Relaxed structures: LaGeSn

Superlattices of LaGeSn and GdGeSn were built with (001) interfaces. Each has n planes of La and then n of Gd, and n was varied. Each stands free: its atoms and lattice relaxed, so the two kinds of layer share one in-plane lattice. The two pure crystals are given unstrained, in the same structure.

GdGeSn (I-4m2), spin-polarized, unstable to distortion according to a learned potential, relaxed in PBE:
{"group": "I-4m2", "cell": {"a": 4.127, "c": 18.296}, "sites": [["Gd", "2a", 0, 0, 0], ["Gd", "2d", 0, 0.5, 0.75], ["Ge", "4f", 0, 0.5, 0.1806], ["Sn", "4e", 0, 0, 0.4159]]}
